Relaxed structures: MgTe

A uniaxial stress strained MgTe along [11-20]. Positive strain is tensile. The atoms and the rest of the lattice relaxed, so that the only stress is the imposed one.

MgTe (P63/mmc), -1% uniaxial strain along [11-20], relaxed in HSE06 (VASP):
{"group": "Cmcm", "cell": {"a": 4.154, "b": 7.293, "c": 6.839}, "sites": [["Mg", "4a", 0, 0, 0], ["Te", "4c", 0, 0.3331, 0.75]]}

MgTe (P63/mmc), -1% uniaxial strain along [11-20], relaxed in PBEsol (VASP):
{"group": "Cmcm", "cell": {"a": 4.138, "b": 7.268, "c": 6.825}, "sites": [["Mg", "4a", 0, 0, 0], ["Te", "4c", 0, 0.3328, 0.75]]}

MgTe (P63/mmc), -1% uniaxial strain along [11-20], relaxed in r2SCAN (VASP):
{"group": "Cmcm", "cell": {"a": 4.163, "b": 7.312, "c": 6.867}, "sites": [["Mg", "4a", 0, 0, 0], ["Te", "4c", 0, 0.3331, 0.75]]}

MgTe (P63/mmc), +1% uniaxial strain along [11-20], relaxed in HSE06 (VASP):
{"group": "Cmcm", "cell": {"a": 4.238, "b": 7.238, "c": 6.819}, "sites": [["Mg", "4a", 0, 0, 0], ["Te", "4c", 0, 0.3336, 0.75]]}

MgTe (P63/mmc), +1% uniaxial strain along [11-20], relaxed in PBEsol (VASP):
{"group": "Cmcm", "cell": {"a": 4.221, "b": 7.21, "c": 6.801}, "sites": [["Mg", "4a", 0, 0, 0], ["Te", "4c", 0, 0.3338, 0.75]]}

MgTe (P63/mmc), +1% uniaxial strain along [11-20], relaxed in r2SCAN (VASP):
{"group": "Cmcm", "cell": {"a": 4.247, "b": 7.256, "c": 6.845}, "sites": [["Mg", "4a", 0, 0, 0], ["Te", "4c", 0, 0.3335, 0.75]]}

MgTe (P63/mmc), +2% uniaxial strain along [11-20], relaxed in HSE06 (VASP):
{"group": "Cmcm", "cell": {"a": 4.28, "b": 7.209, "c": 6.809}, "sites": [["Mg", "4a", 0, 0, 0], ["Te", "4c", 0, 0.3338, 0.75]]}

MgTe (P63/mmc), +2% uniaxial strain along [11-20], relaxed in PBEsol (VASP):
{"group": "Cmcm", "cell": {"a": 4.263, "b": 7.181, "c": 6.789}, "sites": [["Mg", "4a", 0, 0, 0], ["Te", "4c", 0, 0.3343, 0.75]]}

MgTe (P63/mmc), +2% uniaxial strain along [11-20], relaxed in r2SCAN (VASP):
{"group": "Cmcm", "cell": {"a": 4.29, "b": 7.227, "c": 6.835}, "sites": [["Mg", "4a", 0, 0, 0], ["Te", "4c", 0, 0.3336, 0.75]]}

MgTe (P63/mmc), +2% uniaxial strain along [11-20], other dimensions held, relaxed in HSE06 (VASP):
{"group": "Cmcm", "cell": {"a": 4.28, "b": 7.267, "c": 6.83}, "sites": [["Mg", "4a", 0, 0, 0], ["Te", "4c", 0, 0.3335, 0.75]]}

MgTe (P63/mmc), +2% uniaxial strain along [11-20], other dimensions held, relaxed in PBEsol (VASP):
{"group": "Cmcm", "cell": {"a": 4.263, "b": 7.239, "c": 6.813}, "sites": [["Mg", "4a", 0, 0, 0], ["Te", "4c", 0, 0.3339, 0.75]]}

MgTe (P63/mmc), +2% uniaxial strain along [11-20], other dimensions held, relaxed in r2SCAN (VASP):
{"group": "Cmcm", "cell": {"a": 4.29, "b": 7.284, "c": 6.856}, "sites": [["Mg", "4a", 0, 0, 0], ["Te", "4c", 0, 0.3334, 0.75]]}
